Ir5RhSi4 (C2/m)

This crystal was modelled from Ir3Si2 (P-3m1) by replacing 16.7% of the Ir by Rh in an ordered pattern.

Method
r2SCAN: meta-GGA DFT, gave the structure
PBEsol: plane-wave DFT, relaxed for itself
MACE-MPA-0: machine-learned potential, relaxed for itself

Computing times, on virtual CPUs of a shared AMD EPYC server
Method | k-points | One run
r2SCAN | 8×8×8 | 2.3 min on 1 CPU
PBEsol | 8×8×8 | 90 s on 1 CPU
r2SCAN+SOC | 8×8×8 | 2.9 min on 4 CPUs
MACE-MPA-0 | n/a | under 1 s on 1 CPU
One run is the wall time to compute the 10-atom cell from scratch, at fixed geometry with those k-points, plus any analysis of its bands, orbitals and charges, which differs between methods.

The density of states is a broadened average over interpolated bands, and can be 20% or more from the value at the Fermi level itself.

Structure
The crystal is monoclinic (C2/m). Its primitive cell in JSON:
{"lattice_angstrom": [[1.9936, -3.4529, 0.0], [-3.9826, 0.0026, -5.1083], [3.9834, -0.0022, -5.109]], "species": ["Si", "Si", "Si", "Si", "Rh", "Ir", "Ir", "Ir", "Ir", "Ir"], "fractional": [[0.3336, 0.4347, 0.7676], [0.333, 0.9339, 0.2679], [0.6664, 0.5653, 0.2324], [0.667, 0.0661, 0.7321], [0.0, 0.0, 0.0], [0.0, 0.5, 0.5], [0.3336, 0.6715, 0.0044], [0.3327, 0.1698, 0.5043], [0.6664, 0.3285, 0.9956], [0.6673, 0.8302, 0.4957]]}

Properties
Formation energy (eV/atom): r2SCAN gives −0.711, PBEsol gives −0.686, MACE-MPA-0 gives −0.626
Volume per atom (Å³): r2SCAN gives 14.05, PBEsol gives 13.95, MACE-MPA-0 gives 14.37
Bulk modulus (GPa): PBEsol gives 260, MACE-MPA-0 gives 245
Density of states within 0.4 eV of E_F (states/eV per atom): r2SCAN gives 0.21, PBEsol gives 0.22

It has no band gap in r2SCAN.

Stability
At 0 K, r2SCAN finds no imaginary vibration at the zone centre. Its r2SCAN energy of mixing from Ir3Si2 and Rh3Si2 in the P-3m1 structure is −6 meV/atom.